Relaxed structures: Ca2GaBi4

One point defect at a time was put into Ca2GaBi4: Bi vacancy; Ga-on-Bi antisite. The perfect cell has 28 atoms. Its lattice was held, and the atoms relaxed.

A neutral Bi vacancy in Ca2GaBi4 (I4/mmm), 28-atom cell, relaxed in r2SCAN:
{"group": "C2/m", "cell": {"a": 21.504, "b": 9.498, "c": 9.498, "beta": 116.21}, "sites": [["Bi", "2a", 0, 0, 0], ["Bi", "2b", 0, 0.5, 0], ["Bi", "2c", 0, 0, 0.5], ["Bi", "4e", 0.25, 0.25, 0], ["Bi", "4f", 0.25, 0.25, 0.5], ["Bi", "4i", 0.2458, 0.5, 0.7447], ["Bi", "4i", 0.2487, 0.5, 0.2479], ["Bi", "8j", 0, 0.2541, 0.2509], ["Ca", "8j", 0.124, 0.2459, 0.6271], ["Ca", "8j", 0.1253, 0.2465, 0.1264], ["Ga", "4i", 0.1247, 0.5, 0.8766], ["Ga", "4i", 0.1279, 0, 0.3807]]}

A neutral Bi vacancy in Ca2GaBi4 (I4/mmm), 28-atom cell, relaxed in PBEsol:
{"group": "C2/m", "cell": {"a": 21.268, "b": 9.391, "c": 9.391, "beta": 116.2}, "sites": [["Bi", "2a", 0, 0, 0], ["Bi", "2b", 0, 0.5, 0], ["Bi", "2c", 0, 0, 0.5], ["Bi", "4e", 0.25, 0.25, 0], ["Bi", "4f", 0.25, 0.25, 0.5], ["Bi", "4i", 0.2471, 0.5, 0.7462], ["Bi", "4i", 0.2495, 0.5, 0.2489], ["Bi", "8j", 0.0004, 0.2542, 0.7492], ["Ca", "8j", 0.1238, 0.2489, 0.6257], ["Ca", "8j", 0.1252, 0.2471, 0.1269], ["Ga", "4i", 0.1256, 0.5, 0.8782], ["Ga", "4i", 0.1262, 0, 0.3791]]}

A neutral Ga-on-Bi antisite in Ca2GaBi4 (I4/mmm), 28-atom cell, relaxed in r2SCAN:
{"group": "C2/m", "cell": {"a": 21.504, "b": 9.498, "c": 9.498, "beta": 116.21}, "sites": [["Bi", "2a", 0, 0, 0], ["Bi", "2b", 0, 0.5, 0], ["Bi", "2c", 0, 0, 0.5], ["Bi", "4e", 0.25, 0.25, 0], ["Bi", "4f", 0.25, 0.25, 0.5], ["Bi", "4i", 0.2479, 0.5, 0.7483], ["Bi", "4i", 0.2482, 0.5, 0.2484], ["Bi", "8j", 0.0035, 0.2554, 0.2609], ["Ca", "8j", 0.1241, 0.2503, 0.1153], ["Ca", "8j", 0.1257, 0.2443, 0.6292], ["Ga", "2d", 0, 0.5, 0.5], ["Ga", "4i", 0.1088, 0.5, 0.84], ["Ga", "4i", 0.1344, 0, 0.3824]]}

A neutral Ga-on-Bi antisite in Ca2GaBi4 (I4/mmm), 28-atom cell, relaxed in PBEsol:
{"group": "C2/m", "cell": {"a": 21.268, "b": 9.391, "c": 9.391, "beta": 116.2}, "sites": [["Bi", "2a", 0, 0, 0], ["Bi", "2b", 0, 0.5, 0], ["Bi", "2c", 0, 0, 0.5], ["Bi", "4e", 0.25, 0.25, 0], ["Bi", "4f", 0.25, 0.25, 0.5], ["Bi", "4i", 0.249, 0.5, 0.2498], ["Bi", "4i", 0.249, 0.5, 0.7485], ["Bi", "8j", 0.002, 0.2575, 0.2596], ["Ca", "8j", 0.124, 0.2503, 0.1194], ["Ca", "8j", 0.1255, 0.2473, 0.6274], ["Ga", "2d", 0, 0.5, 0.5], ["Ga", "4i", 0.1191, 0.5, 0.8578], ["Ga", "4i", 0.1277, 0, 0.3777]]}
